Relaxed structures: Sn4GeSi3

Biaxial strain was applied to Sn4GeSi3 in the (010) plane. Positive strain is tensile. Indices refer to the conventional cell of the ordered crystal (Pmm2). The atoms and the rest of the lattice relaxed, so that the only stress is the imposed one.

Sn4GeSi3 (Pmm2), relaxed in r2SCAN (VASP):
{"group": "Pmm2", "cell": {"a": 4.242, "b": 4.278, "c": 12.103}, "sites": [["Ge", "1a", 0, 0, 0.2549], ["Si", "1b", 0, 0.5, 0.6099], ["Si", "1d", 0.5, 0.5, 0.0028], ["Si", "1d", 0.5, 0.5, 0.5075], ["Sn", "1a", 0, 0, 0.7328], ["Sn", "1b", 0, 0.5, 0.1276], ["Sn", "1c", 0.5, 0, 0.3837], ["Sn", "1c", 0.5, 0, 0.8807]]}

Sn4GeSi3 (Pmm2), relaxed in PBEsol (GPAW):
{"group": "Pmm2", "cell": {"a": 4.231, "b": 4.27, "c": 12.048}, "sites": [["Ge", "1a", 0, 0, 0.255], ["Si", "1b", 0, 0.5, 0.6098], ["Si", "1d", 0.5, 0.5, 0.0025], ["Si", "1d", 0.5, 0.5, 0.5078], ["Sn", "1a", 0, 0, 0.7324], ["Sn", "1b", 0, 0.5, 0.1277], ["Sn", "1c", 0.5, 0, 0.3842], ["Sn", "1c", 0.5, 0, 0.8805]]}

Sn4GeSi3 (Pmm2), relaxed in rSCAN (VASP):
{"group": "Pmm2", "cell": {"a": 4.247, "b": 4.286, "c": 12.122}, "sites": [["Ge", "1a", 0, 0, 0.255], ["Si", "1b", 0, 0.5, 0.6097], ["Si", "1d", 0.5, 0.5, 0.0028], ["Si", "1d", 0.5, 0.5, 0.5076], ["Sn", "1a", 0, 0, 0.7329], ["Sn", "1b", 0, 0.5, 0.1278], ["Sn", "1c", 0.5, 0, 0.3836], ["Sn", "1c", 0.5, 0, 0.8805]]}

Sn4GeSi3 (Pmm2), -2.4% biaxial strain in the (010) plane, relaxed in r2SCAN (VASP):
{"group": "Pmm2", "cell": {"a": 4.14, "b": 4.341, "c": 11.813}, "sites": [["Ge", "1a", 0, 0, 0.2533], ["Si", "1b", 0, 0.5, 0.6109], ["Si", "1d", 0.5, 0.5, 0.0013], ["Si", "1d", 0.5, 0.5, 0.5064], ["Sn", "1a", 0, 0, 0.7307], ["Sn", "1b", 0, 0.5, 0.1292], ["Sn", "1c", 0.5, 0, 0.3855], ["Sn", "1c", 0.5, 0, 0.8827]]}

Sn4GeSi3 (Pmm2), -2.4% biaxial strain in the (010) plane, relaxed in PBE (VASP):
{"group": "Pmm2", "cell": {"a": 4.171, "b": 4.4, "c": 11.957}, "sites": [["Ge", "1a", 0, 0, 0.2532], ["Si", "1b", 0, 0.5, 0.6108], ["Si", "1d", 0.5, 0.5, 0.0007], ["Si", "1d", 0.5, 0.5, 0.5066], ["Sn", "1a", 0, 0, 0.7295], ["Sn", "1b", 0, 0.5, 0.1293], ["Sn", "1c", 0.5, 0, 0.3868], ["Sn", "1c", 0.5, 0, 0.8832]]}

Sn4GeSi3 (Pmm2), -2.4% biaxial strain in the (010) plane, relaxed in PBEsol (GPAW):
{"group": "Pmm2", "cell": {"a": 4.128, "b": 4.348, "c": 11.761}, "sites": [["Ge", "1a", 0, 0, 0.2532], ["Si", "1b", 0, 0.5, 0.611], ["Si", "1d", 0.5, 0.5, 0.0007], ["Si", "1d", 0.5, 0.5, 0.5063], ["Sn", "1a", 0, 0, 0.7295], ["Sn", "1b", 0, 0.5, 0.1298], ["Sn", "1c", 0.5, 0, 0.3867], ["Sn", "1c", 0.5, 0, 0.8828]]}

Sn4GeSi3 (Pmm2), -2.4% biaxial strain in the (010) plane, relaxed in rSCAN (VASP):
{"group": "Pmm2", "cell": {"a": 4.145, "b": 4.349, "c": 11.831}, "sites": [["Ge", "1a", 0, 0, 0.2534], ["Si", "1b", 0, 0.5, 0.6106], ["Si", "1d", 0.5, 0.5, 0.0013], ["Si", "1d", 0.5, 0.5, 0.5067], ["Sn", "1a", 0, 0, 0.7307], ["Sn", "1b", 0, 0.5, 0.1294], ["Sn", "1c", 0.5, 0, 0.3855], ["Sn", "1c", 0.5, 0, 0.8824]]}

Sn4GeSi3 (Pmm2), -1.2% biaxial strain in the (010) plane, relaxed in r2SCAN (VASP):
{"group": "Pmm2", "cell": {"a": 4.191, "b": 4.306, "c": 11.958}, "sites": [["Ge", "1a", 0, 0, 0.2543], ["Si", "1b", 0, 0.5, 0.6102], ["Si", "1d", 0.5, 0.5, 0.0022], ["Si", "1d", 0.5, 0.5, 0.5071], ["Sn", "1a", 0, 0, 0.7318], ["Sn", "1b", 0, 0.5, 0.1284], ["Sn", "1c", 0.5, 0, 0.3846], ["Sn", "1c", 0.5, 0, 0.8815]]}

Sn4GeSi3 (Pmm2), -1.2% biaxial strain in the (010) plane, relaxed in PBE (VASP):
{"group": "Pmm2", "cell": {"a": 4.223, "b": 4.362, "c": 12.104}, "sites": [["Ge", "1a", 0, 0, 0.2542], ["Si", "1b", 0, 0.5, 0.6101], ["Si", "1d", 0.5, 0.5, 0.0016], ["Si", "1d", 0.5, 0.5, 0.5073], ["Sn", "1a", 0, 0, 0.7306], ["Sn", "1b", 0, 0.5, 0.1285], ["Sn", "1c", 0.5, 0, 0.3858], ["Sn", "1c", 0.5, 0, 0.8821]]}

Sn4GeSi3 (Pmm2), -1.2% biaxial strain in the (010) plane, relaxed in PBEsol (GPAW):
{"group": "Pmm2", "cell": {"a": 4.179, "b": 4.308, "c": 11.905}, "sites": [["Ge", "1a", 0, 0, 0.2541], ["Si", "1b", 0, 0.5, 0.6103], ["Si", "1d", 0.5, 0.5, 0.0016], ["Si", "1d", 0.5, 0.5, 0.5072], ["Sn", "1a", 0, 0, 0.731], ["Sn", "1b", 0, 0.5, 0.1287], ["Sn", "1c", 0.5, 0, 0.3854], ["Sn", "1c", 0.5, 0, 0.8817]]}

Sn4GeSi3 (Pmm2), -1.2% biaxial strain in the (010) plane, relaxed in rSCAN (VASP):
{"group": "Pmm2", "cell": {"a": 4.196, "b": 4.314, "c": 11.977}, "sites": [["Ge", "1a", 0, 0, 0.2543], ["Si", "1b", 0, 0.5, 0.6101], ["Si", "1d", 0.5, 0.5, 0.0021], ["Si", "1d", 0.5, 0.5, 0.5073], ["Sn", "1a", 0, 0, 0.7319], ["Sn", "1b", 0, 0.5, 0.1285], ["Sn", "1c", 0.5, 0, 0.3845], ["Sn", "1c", 0.5, 0, 0.8813]]}

Sn4GeSi3 (Pmm2), +1.2% biaxial strain in the (010) plane, relaxed in r2SCAN (VASP):
{"group": "Pmm2", "cell": {"a": 4.254, "b": 4.293, "c": 12.248}, "sites": [["Ge", "1a", 0, 0, 0.7445], ["Si", "1c", 0.5, 0, 0.3904], ["Si", "1d", 0.5, 0.5, 0.4922], ["Si", "1d", 0.5, 0.5, 0.9966], ["Sn", "1a", 0, 0, 0.2663], ["Sn", "1b", 0, 0.5, 0.1199], ["Sn", "1b", 0, 0.5, 0.6171], ["Sn", "1c", 0.5, 0, 0.873]]}

Sn4GeSi3 (Pmm2), +1.2% biaxial strain in the (010) plane, relaxed in PBE (VASP):
{"group": "Pmm2", "cell": {"a": 4.304, "b": 4.325, "c": 12.398}, "sites": [["Ge", "1a", 0, 0, 0.7444], ["Si", "1c", 0.5, 0, 0.3907], ["Si", "1d", 0.5, 0.5, 0.4919], ["Si", "1d", 0.5, 0.5, 0.9972], ["Sn", "1a", 0, 0, 0.2673], ["Sn", "1b", 0, 0.5, 0.1197], ["Sn", "1b", 0, 0.5, 0.6159], ["Sn", "1c", 0.5, 0, 0.873]]}

Sn4GeSi3 (Pmm2), +1.2% biaxial strain in the (010) plane, relaxed in PBEsol (GPAW):
{"group": "Pmm2", "cell": {"a": 4.239, "b": 4.281, "c": 12.194}, "sites": [["Ge", "1a", 0, 0, 0.7442], ["Si", "1c", 0.5, 0, 0.3907], ["Si", "1d", 0.5, 0.5, 0.4917], ["Si", "1d", 0.5, 0.5, 0.9968], ["Sn", "1a", 0, 0, 0.2664], ["Sn", "1b", 0, 0.5, 0.1204], ["Sn", "1b", 0, 0.5, 0.6167], ["Sn", "1c", 0.5, 0, 0.8731]]}

Sn4GeSi3 (Pmm2), +1.2% biaxial strain in the (010) plane, relaxed in rSCAN (VASP):
{"group": "Pmm2", "cell": {"a": 4.261, "b": 4.298, "c": 12.268}, "sites": [["Ge", "1a", 0, 0, 0.7445], ["Si", "1c", 0.5, 0, 0.3905], ["Si", "1d", 0.5, 0.5, 0.4921], ["Si", "1d", 0.5, 0.5, 0.9966], ["Sn", "1a", 0, 0, 0.2661], ["Sn", "1b", 0, 0.5, 0.1202], ["Sn", "1b", 0, 0.5, 0.6172], ["Sn", "1c", 0.5, 0, 0.8728]]}

Sn4GeSi3 (Pmm2), +2.4% biaxial strain in the (010) plane, relaxed in r2SCAN (VASP):
{"group": "Pmm2", "cell": {"a": 4.226, "b": 4.344, "c": 12.394}, "sites": [["Ge", "1a", 0, 0, 0.7437], ["Si", "1c", 0.5, 0, 0.3908], ["Si", "1d", 0.5, 0.5, 0.4916], ["Si", "1d", 0.5, 0.5, 0.996], ["Sn", "1a", 0, 0, 0.2653], ["Sn", "1b", 0, 0.5, 0.1209], ["Sn", "1b", 0, 0.5, 0.6179], ["Sn", "1c", 0.5, 0, 0.8738]]}

Sn4GeSi3 (Pmm2), +2.4% biaxial strain in the (010) plane, relaxed in PBE (VASP):
{"group": "Pmm2", "cell": {"a": 4.271, "b": 4.376, "c": 12.545}, "sites": [["Ge", "1a", 0, 0, 0.7437], ["Si", "1c", 0.5, 0, 0.3912], ["Si", "1d", 0.5, 0.5, 0.4911], ["Si", "1d", 0.5, 0.5, 0.9964], ["Sn", "1a", 0, 0, 0.2663], ["Sn", "1b", 0, 0.5, 0.1205], ["Sn", "1b", 0, 0.5, 0.6168], ["Sn", "1c", 0.5, 0, 0.874]]}

Sn4GeSi3 (Pmm2), +2.4% biaxial strain in the (010) plane, relaxed in PBEsol (GPAW):
{"group": "Pmm2", "cell": {"a": 4.207, "b": 4.331, "c": 12.339}, "sites": [["Ge", "1a", 0, 0, 0.7434], ["Si", "1c", 0.5, 0, 0.3912], ["Si", "1d", 0.5, 0.5, 0.4909], ["Si", "1d", 0.5, 0.5, 0.9961], ["Sn", "1a", 0, 0, 0.2654], ["Sn", "1b", 0, 0.5, 0.1214], ["Sn", "1b", 0, 0.5, 0.6176], ["Sn", "1c", 0.5, 0, 0.8741]]}

Sn4GeSi3 (Pmm2), +2.4% biaxial strain in the (010) plane, relaxed in rSCAN (VASP):
{"group": "Pmm2", "cell": {"a": 4.234, "b": 4.349, "c": 12.413}, "sites": [["Ge", "1a", 0, 0, 0.7437], ["Si", "1c", 0.5, 0, 0.391], ["Si", "1d", 0.5, 0.5, 0.4915], ["Si", "1d", 0.5, 0.5, 0.9961], ["Sn", "1a", 0, 0, 0.2653], ["Sn", "1b", 0, 0.5, 0.121], ["Sn", "1b", 0, 0.5, 0.6178], ["Sn", "1c", 0.5, 0, 0.8735]]}

Sn4GeSi3 (Pmm2), +2.4% biaxial strain in the (010) plane, other dimensions held, relaxed in r2SCAN (VASP):
{"group": "Pmm2", "cell": {"a": 4.278, "b": 4.344, "c": 12.394}, "sites": [["Ge", "1a", 0, 0, 0.7444], ["Si", "1c", 0.5, 0, 0.3901], ["Si", "1d", 0.5, 0.5, 0.4923], ["Si", "1d", 0.5, 0.5, 0.9965], ["Sn", "1a", 0, 0, 0.2658], ["Sn", "1b", 0, 0.5, 0.1202], ["Sn", "1b", 0, 0.5, 0.6174], ["Sn", "1c", 0.5, 0, 0.8732]]}

Sn4GeSi3 (Pmm2), +2.4% biaxial strain in the (010) plane, other dimensions held, relaxed in PBE (VASP):
{"group": "Pmm2", "cell": {"a": 4.331, "b": 4.376, "c": 12.545}, "sites": [["Ge", "1a", 0, 0, 0.7443], ["Si", "1c", 0.5, 0, 0.3906], ["Si", "1d", 0.5, 0.5, 0.492], ["Si", "1d", 0.5, 0.5, 0.997], ["Sn", "1a", 0, 0, 0.267], ["Sn", "1b", 0, 0.5, 0.1197], ["Sn", "1b", 0, 0.5, 0.6162], ["Sn", "1c", 0.5, 0, 0.8733]]}

Sn4GeSi3 (Pmm2), +2.4% biaxial strain in the (010) plane, other dimensions held, relaxed in PBEsol (GPAW):
{"group": "Pmm2", "cell": {"a": 4.271, "b": 4.331, "c": 12.339}, "sites": [["Ge", "1a", 0, 0, 0.7441], ["Si", "1c", 0.5, 0, 0.3904], ["Si", "1d", 0.5, 0.5, 0.4918], ["Si", "1d", 0.5, 0.5, 0.9967], ["Sn", "1a", 0, 0, 0.2659], ["Sn", "1b", 0, 0.5, 0.1206], ["Sn", "1b", 0, 0.5, 0.6171], ["Sn", "1c", 0.5, 0, 0.8734]]}

Sn4GeSi3 (Pmm2), +2.4% biaxial strain in the (010) plane, other dimensions held, relaxed in rSCAN (VASP):
{"group": "Pmm2", "cell": {"a": 4.286, "b": 4.349, "c": 12.413}, "sites": [["Ge", "1a", 0, 0, 0.7444], ["Si", "1c", 0.5, 0, 0.3903], ["Si", "1d", 0.5, 0.5, 0.4922], ["Si", "1d", 0.5, 0.5, 0.9965], ["Sn", "1a", 0, 0, 0.2657], ["Sn", "1b", 0, 0.5, 0.1204], ["Sn", "1b", 0, 0.5, 0.6175], ["Sn", "1c", 0.5, 0, 0.8731]]}
